Relaxed structures: Hg4SSeTe2

One point defect at a time was put into Hg4SSeTe2: Hg-on-S antisite; Te vacancy; Hg vacancy. The perfect cell has 32 atoms. Its lattice was held, and the atoms relaxed.

Hg4SSeTe2 (I-42m), relaxed in r2SCAN+D3(BJ):
{"group": "I-42m", "cell": {"a": 6.294, "c": 12.503}, "sites": [["Hg", "8i", 0.2425, 0.2425, 0.3858], ["S", "2b", 0, 0, 0.5], ["Se", "2a", 0, 0, 0], ["Te", "4d", 0, 0.5, 0.25]]}

A neutral Hg-on-S antisite in Hg4SSeTe2 (I-42m), 32-atom cell, relaxed in r2SCAN:
{"group": "I-4m2", "cell": {"a": 8.951, "c": 25.168}, "sites": [["Hg", "2a", 0, 0, 0], ["Hg", "8i", 0, 0.2301, 0.438], ["Hg", "8i", 0, 0.2535, 0.6964], ["Hg", "8i", 0, 0.261, 0.1914], ["Hg", "8i", 0, 0.2721, 0.9438], ["S", "2b", 0, 0, 0.5], ["S", "2c", 0, 0.5, 0.25], ["S", "2d", 0, 0.5, 0.75], ["Se", "4e", 0, 0, 0.2468], ["Se", "4f", 0, 0.5, 0.0085], ["Te", "16j", 0.2458, 0.2539, 0.626]]}

A neutral Hg-on-S antisite in Hg4SSeTe2 (I-42m), 32-atom cell, relaxed in PBEsol:
{"group": "I-4m2", "cell": {"a": 8.861, "c": 24.965}, "sites": [["Hg", "2a", 0, 0, 0], ["Hg", "8i", 0, 0.2316, 0.4389], ["Hg", "8i", 0, 0.2553, 0.6956], ["Hg", "8i", 0, 0.2597, 0.1923], ["Hg", "8i", 0, 0.2713, 0.9429], ["S", "2b", 0, 0, 0.5], ["S", "2c", 0, 0.5, 0.25], ["S", "2d", 0, 0.5, 0.75], ["Se", "4e", 0, 0, 0.2478], ["Se", "4f", 0, 0.5, 0.0078], ["Te", "16j", 0.2469, 0.2531, 0.874]]}

A neutral Hg-on-S antisite in Hg4SSeTe2 (I-42m), 32-atom cell, relaxed in r2SCAN+D3(BJ):
{"group": "I-4m2", "cell": {"a": 8.901, "c": 25.005}, "sites": [["Hg", "2a", 0, 0, 0], ["Hg", "8i", 0, 0.2284, 0.4373], ["Hg", "8i", 0, 0.253, 0.6967], ["Hg", "8i", 0, 0.2617, 0.1911], ["Hg", "8i", 0, 0.273, 0.945], ["S", "2b", 0, 0, 0.5], ["S", "2c", 0, 0.5, 0.25], ["S", "2d", 0, 0.5, 0.75], ["Se", "4e", 0, 0, 0.2464], ["Se", "4f", 0, 0.5, 0.01], ["Te", "16j", 0.2445, 0.2547, 0.8741]]}

A neutral Te vacancy in Hg4SSeTe2 (I-42m), 32-atom cell, relaxed in r2SCAN:
{"group": "I-4", "cell": {"a": 8.951, "c": 25.168}, "sites": [["Hg", "8g", 0.0032, 0.8077, 0.4478], ["Hg", "8g", 0.0032, 0.2589, 0.9338], ["Hg", "8g", 0.0108, 0.7562, 0.6837], ["Hg", "8g", 0.0184, 0.7398, 0.1751], ["S", "8g", 0.2374, 0.7596, 0.6185], ["Se", "8g", 0.2404, 0.7585, 0.3785], ["Te", "2a", 0, 0, 0], ["Te", "2c", 0, 0.5, 0.25], ["Te", "2d", 0, 0.5, 0.75], ["Te", "4e", 0, 0, 0.242], ["Te", "4f", 0, 0.5, 0.0054]]}

A neutral Te vacancy in Hg4SSeTe2 (I-42m), 32-atom cell, relaxed in PBEsol:
{"group": "I-4", "cell": {"a": 8.861, "c": 24.965}, "sites": [["Hg", "8g", 0.0007, 0.8156, 0.4485], ["Hg", "8g", 0.007, 0.2614, 0.9344], ["Hg", "8g", 0.0079, 0.7565, 0.6835], ["Hg", "8g", 0.0152, 0.7395, 0.1744], ["S", "8g", 0.2366, 0.7607, 0.6187], ["Se", "8g", 0.2412, 0.7586, 0.3797], ["Te", "2a", 0, 0, 0], ["Te", "2c", 0, 0.5, 0.25], ["Te", "2d", 0, 0.5, 0.75], ["Te", "4e", 0, 0, 0.2416], ["Te", "4f", 0, 0.5, 0.0076]]}

A neutral Te vacancy in Hg4SSeTe2 (I-42m), 32-atom cell, relaxed in r2SCAN+D3(BJ):
{"group": "I-4", "cell": {"a": 8.901, "c": 25.005}, "sites": [["Hg", "8g", 0.003, 0.8152, 0.4501], ["Hg", "8g", 0.0052, 0.2609, 0.9341], ["Hg", "8g", 0.0098, 0.7581, 0.684], ["Hg", "8g", 0.0169, 0.7377, 0.1735], ["S", "8g", 0.2357, 0.7625, 0.6178], ["Se", "8g", 0.2388, 0.7598, 0.3797], ["Te", "2a", 0, 0, 0], ["Te", "2c", 0, 0.5, 0.25], ["Te", "2d", 0, 0.5, 0.75], ["Te", "4e", 0, 0, 0.2403], ["Te", "4f", 0, 0.5, 0.007]]}

A neutral Hg vacancy in Hg4SSeTe2 (I-42m), 32-atom cell, relaxed in r2SCAN:
31
Lattice="6.3291 -6.3291 0 6.3291 6.3291 0 0 6.3291 12.5842" pbc="T T T"
Se 6.324 0.005 0.004
S 3.191 3.138 0.021
S 9.484 3.175 0.046
Se 6.323 6.335 0.043
Hg 4.653 -1.499 1.537
Hg 1.755 1.561 1.531
Hg 7.828 1.676 1.537
Hg 4.768 4.574 1.531
Te 6.314 -3.193 3.136
Te 9.522 0.015 3.136
Te 2.976 -0.186 3.331
Te 6.515 3.353 3.331
Hg 4.795 1.534 4.629
Hg 7.879 -1.549 4.86
Hg 11.116 1.543 5.055
Se 9.414 3.244 6.104
S 6.364 6.294 6.198
S 6.32 0.009 6.258
Se 3.18 3.149 6.284
Hg 7.944 1.611 7.595
Hg 11.047 4.715 7.595
Hg 4.859 4.861 7.649
Hg 7.797 7.799 7.649
Te 6.321 3.144 9.42
Te 3.134 6.317 9.402
Te 9.514 6.337 9.42
Te 6.341 9.524 9.402
Hg 7.978 4.68 11.123
Hg 4.708 7.95 11.082
Hg 4.684 1.646 11.203
Hg 1.62 4.709 11.21

A neutral Hg vacancy in Hg4SSeTe2 (I-42m), 32-atom cell, relaxed in PBEsol:
31
Lattice="6.2658 -6.2658 0 6.2658 6.2658 0 0 6.2658 12.4826" pbc="T T T"
Se 6.26 0.006 0.026
S 3.167 3.099 0.045
S 9.386 3.145 0.035
Se 6.263 6.269 0.036
Hg 4.586 -1.497 1.526
Hg 1.733 1.523 1.524
Hg 7.762 1.68 1.526
Hg 4.743 4.533 1.524
Te 6.255 -3.16 3.107
Te 9.426 0.011 3.107
Te 2.927 -0.213 3.338
Te 6.478 3.339 3.338
Hg 4.744 1.522 4.608
Hg 7.796 -1.53 4.823
Hg 11.003 1.529 4.98
Se 9.306 3.226 6.021
S 6.303 6.228 6.126
S 6.254 0.012 6.206
Se 3.149 3.117 6.234
Hg 7.861 1.602 7.527
Hg 10.93 4.671 7.527
Hg 4.814 4.814 7.584
Hg 7.717 7.717 7.584
Te 6.267 3.122 9.344
Te 3.109 6.265 9.315
Te 9.41 6.264 9.344
Te 6.267 9.423 9.315
Hg 4.663 7.869 11.014
Hg 4.637 1.629 11.095
Hg 7.903 4.629 11.069
Hg 1.604 4.662 11.09

A neutral Hg vacancy in Hg4SSeTe2 (I-42m), 32-atom cell, relaxed in r2SCAN+D3(BJ):
31
Lattice="6.294 -6.294 0 6.294 6.294 0 0 6.294 12.5026" pbc="T T T"
Se 6.285 0.009 0.018
S 3.181 3.113 0.034
S 9.423 3.165 0.048
Se 6.29 6.298 0.042
Hg 4.612 -1.481 1.539
Hg 1.75 1.539 1.531
Hg 7.775 1.682 1.539
Hg 4.755 4.544 1.531
Te 6.276 -3.177 3.112
Te 9.471 0.018 3.112
Te 2.937 -0.203 3.347
Te 6.497 3.356 3.347
Hg 4.767 1.527 4.586
Hg 7.836 -1.542 4.823
Hg 11.051 1.537 5.031
Se 9.344 3.244 6.038
S 6.348 6.24 6.122
S 6.282 0.012 6.214
Se 3.166 3.128 6.241
Hg 7.896 1.608 7.536
Hg 10.98 4.692 7.536
Hg 4.847 4.828 7.585
Hg 7.76 7.741 7.585
Te 3.123 6.283 9.323
Te 6.305 9.465 9.323
Te 6.29 3.128 9.365
Te 9.46 6.298 9.365
Hg 4.684 7.904 11.006
Hg 4.652 1.642 11.138
Hg 1.608 4.686 11.118
Hg 7.937 4.651 11.074
